Relaxed structures: PbTe

One point defect at a time was put into PbTe: Te-on-Pb antisite; Te interstitial. The perfect cell has 32 atoms. Its lattice was held, and the atoms relaxed.

A neutral Te-on-Pb antisite in PbTe (Fm-3m), 32-atom cell, relaxed in PBEsol (VASP):
{"group": "Im-3m", "cell": {"a": 12.887}, "sites": [["Pb", "6b", 0, 0, 0.5], ["Pb", "24h", 0, 0.2508, 0.2508], ["Te", "2a", 0, 0, 0], ["Te", "8c", 0.25, 0.25, 0.25], ["Te", "12d", 0, 0.25, 0.5], ["Te", "12e", 0, 0, 0.2496]]}
